Orthorhombic CdGeAs2 from first principles

CdGeAs2 was built from CdSnAs2 (I-42d) by rearranging the Cd and Sn atoms into a pattern of space group Ama2, then replacing Sn by Ge.

Method
Structure relaxed by r2SCAN in the program VASP. Relaxed separately: PBEsol (VASP) and the machine-learned potential MACE-MPA-0.

Computing times, on virtual CPUs of a shared Intel Xeon server
Method | k-points | One run
r2SCAN (VASP) | 4×4×4 | 3.4 min on 6 CPUs
PBEsol (VASP) | 4×4×4 | 4.5 min on 2 CPUs
HSE06 (VASP) | 4×4×4 | 20 min on 16 CPUs
MACE-MPA-0 | n/a | under 1 s on 1 CPU
One run is the wall time to compute the 16-atom cell from scratch, at fixed geometry with those k-points, plus any analysis of its bands, orbitals and charges, which differs between methods. HSE06 (VASP) takes its exact exchange from every second k-point along each axis.

Optical values are for the mean permittivity over polarisations, from direct transitions, broadened by 0.1 eV or more, and lack excitons, local fields and phonons. They have a k-mesh of their own (6×6×6), which can leave them a few per cent off. Free electrons have Gaussian fillings of 0.2 eV here, and an assumed damping of 0.1 eV. In tests on known metals, the reflectance of orange or red light was typically 5 points off, but up to 30 in coloured ones such as copper and gold. In tests on known crystals, the index and extinction at 193 nm were typically 0.1 off, and at times 0.6.

Properties
Property | r2SCAN | PBEsol | MACE-MPA-0
Formation energy (eV/atom) | −0.079 | 0.013 | −0.050
Volume per atom (Å³) | 25.72 | 25.42 | 27.01
Reflectance at 589 nm (%) | 32.8 | 36.7 | n/a
Refractive index at 589 nm | 3.34 | 3.57 | n/a
Extinction coefficient at 193 nm | 2.33 | 2.29 | n/a
Bulk modulus (GPa) | n/a | n/a | 47

It has no band gap in r2SCAN, and the states at the Fermi level are mainly As p. It has none in HSE06 either.

Experiment
A sample of this composition has been made, with a cell that fits I-42d (Kilanski et al., 2014).

Stability
At 0 K, MACE-MPA-0 finds no imaginary vibration at the zone centre.

Structure
data_CdGeAs2
_symmetry_space_group_name_H-M 'Ama2'
_symmetry_Int_Tables_number 40
_cell_length_a 8.421
_cell_length_b 8.428
_cell_length_c 11.598
_cell_angle_alpha 90
_cell_angle_beta 90
_cell_angle_gamma 90
loop_
_atom_site_label
_atom_site_fract_x
_atom_site_fract_y
_atom_site_fract_z
As1 0.25 0.0147 0.6254
As2 0.75 0.0112 0.1267
As3 0.515 0.2439 0.3765
Cd1 0.25 0.2405 0.2524
Cd2 0 0 0.0039
Ge1 0 0 0.4942
Ge2 0.75 0.2312 0.2503